TaCoIrAl5 (Pmm2)

This crystal was built from TaNbNiAl5 (Pmm2; itself made from TaAl3 by substitution) by replacing Nb by Co, then replacing Ni by Ir.

r2SCAN: meta-GGA DFT, gave the structure
PBEsol: plane-wave DFT, relaxed for itself
MACE-MPA-0: machine-learned potential, relaxed for itself

Computing times, on virtual CPUs of a shared AMD EPYC server
Method | k-points | One run
r2SCAN | 11×10×5 | 89 s on 1 CPU
PBEsol | 11×10×5 | 56 s on 1 CPU
r2SCAN+rVV10 | 11×10×5 | 56 s on 1 CPU
MACE-MPA-0 | n/a | under 1 s on 1 CPU
One run is the wall time to compute the 8-atom cell from scratch, at fixed geometry with those k-points, plus any analysis of its bands, orbitals and charges, which differs between methods.

The properties listed below are for a state with no moment on Co. The density of states is a broadened average over interpolated bands, and can be 20% or more from the value at the Fermi level itself.

Property | r2SCAN | PBEsol | MACE-MPA-0
Formation energy (eV/atom) | −0.413 | −0.400 | −0.415
Volume per atom (Å³) | 14.25 | 14.19 | 14.31
Bulk modulus (GPa) | 164 | 161 | 162
Density of states at E_F (states/eV per atom) | 0.46 | 0.49 | n/a
Shear modulus (GPa) | 88 | 83 | 65
Debye temperature from elasticity (K) | 445 | 433 | 385
Highest phonon at Γ (cm⁻¹) | n/a | 403 | 364

It has no band gap in r2SCAN, and the states at the Fermi level are mainly Ta d, Al p and Co d.

At 0 K, PBEsol finds no imaginary vibration at the zone centre, though MACE-MPA-0 finds a vibration that is very soft or unstable.

Orthorhombic, Pmm2 (No. 25), with a = 3.625 Å, b = 3.828 Å, c = 8.213 Å
Al 1a (0, 0, 0.477), 1c (1/2, 0, 0.234), 1d (1/2, 1/2, 0.015), 1b (0, 1/2, 0.770), 1c (1/2, 0, 0.770)
Ir 1b (0, 1/2, 0.241)
Co 1a (0, 0, 0.983)
Ta 1d (1/2, 1/2, 0.511)